Computed properties of Ca2Al2Ga2SnGe (Cmm2)

Ca2Al2Ga2SnGe was derived from CaGa2Sn (P4/mmm) by replacing 50% of the Sn by Ge in an ordered pattern, then making a 2 + 2 superlattice of Ga and Al (001) planes ({100} on the underlying tetragonal axes).

VASP relaxed the cell in r2SCAN, with PBE PAW potentials (Al, Ca_sv, Ga_d, Ge_d, Sn_d), a 500 eV cutoff, Gaussian smearing of 0.1 eV. A copy was also relaxed with PBEsol (VASP), the machine-learned potential PET-OMAD-S and vdW-DF2 (VASP).

Computing times, on virtual CPUs of a shared Intel Xeon server
Method | k-points | One run
r2SCAN (VASP) | 5×5×4 | 4.2 min on 8 CPUs
PBEsol (VASP) | 5×5×4 | 6 min on 2 CPUs
vdW-DF2 (VASP) | 5×5×4 | 2.6 min on 12 CPUs
PET-OMAD-S | n/a | under 1 s on 1 CPU
One run is the wall time to compute the 16-atom cell from scratch, at fixed geometry with those k-points, plus any analysis of its bands, orbitals and charges, which differs between methods.

A machine-learned potential finds that this structure, once disturbed, distorts and gains at least 37 meV per atom. vdW-DF2 is the second nonlocal van der Waals functional, made for molecules. The density of states is a broadened average over interpolated bands, and can be 20% or more from the value at the Fermi level itself. The k-mesh alone can make changes of about 3% in the density of states, so its trend here is hardly resolved.

Method | Formation energy (eV/atom) | Volume per atom (Å³) | Density of states within 0.4 eV of E_F (states/eV per atom)
r2SCAN | −0.223 | 21.07 | 0.40
PBEsol | −0.291 | 20.50 | 0.42
PET-OMAD-S | −0.309 | 20.27 | n/a
vdW-DF2 | −0.247 | 24.17 | 0.48

It has no band gap in r2SCAN.

At 0 K, PET-OMAD-S finds it unstable, with imaginary vibration at the zone centre (down to 60i cm⁻¹).

Orthorhombic, Cmm2 (No. 35), with a = 8.596 Å, b = 8.981 Å, c = 8.732 Å
Ca 4d (0.255, 0, 0.002), 4d (0.267, 0, 0.496)
Al 4e (0, 0.254, 0.997), 4c (1/4, 1/4, 0.754)
Ga 4e (0, 0.243, 0.509), 4c (1/4, 1/4, 0.243)
Ge 2b (0, 1/2, 0.758), 2b (0, 1/2, 0.239)
Sn 2a (0, 0, 0.749), 2a (0, 0, 0.252)